Crystal record: Ti3ZrCrN5 (Cm)

This crystal was derived from Ti3Cr2N5 (C2/m; itself made from TiN by substitution) by replacing 50% of the Cr by Zr in an ordered pattern.

GPAW relaxed the cell in PBEsol, with GPAW's PBE PAW data sets, plane waves to 850 eV, Gaussian smearing of 0.1 eV. That geometry also served for LAK (VASP). A copy was also relaxed with the machine-learned potential PET-OMat-S.

Computing times, on virtual CPUs of a shared server
Method | k-points | One run
PBEsol (GPAW) | 9×9×7 | 10 min on 8 CPUs
LAK (VASP) | 9×9×7 | not given
PET-OMat-S | n/a | under 1 s on 1 CPU
One run is the wall time to compute the 10-atom cell from scratch, at fixed geometry with those k-points, plus any analysis of its bands, orbitals and charges, which differs between methods.

The spins were started parallel, and another order may lie lower.

{"space_group": "Cm (No. 8)", "abc_angstrom": [9.504, 4.296, 6.719], "angles": [90, 134.94, 90], "sites": [["N", "2a", 0.0907, 0, 0.2881], ["N", "2a", 0.2989, 0, 0.9068], ["N", "2a", 0.5038, 0, 0.4958], ["N", "2a", 0.7065, 0, 0.1109], ["N", "2a", 0.8994, 0, 0.6984], ["Ti", "2a", 0.8014, 0, 0.8982], ["Ti", "2a", 0.9924, 0, 0.4909], ["Ti", "2a", 0.2112, 0, 0.1079], ["Zr", "2a", 0.3994, 0, 0.703], ["Cr", "2a", 0.5963, 0, 0.2999]]}

At 0 K, PET-OMat-S finds no imaginary vibration in a supercell of 80 atoms. Its PBEsol energy of mixing from Ti3Cr2N5 and Ti3Zr2N5 in the C2/m structure is +26 meV/atom.

Formation energy (eV/atom): PET-OMat-S gives −1.469
Spin moment per atom (μB): PBEsol gives 0.16, LAK gives 0.24
Volume per atom (Å³): PBEsol gives 9.71, PET-OMat-S gives 10.05
Bulk modulus (GPa): PET-OMat-S gives 230

It has no band gap in PBEsol, and the states at the Fermi level are mainly Ti d and Cr d. Local-orbital PBE in the program CP2K has no result, as it didn't converge within the allowed steps.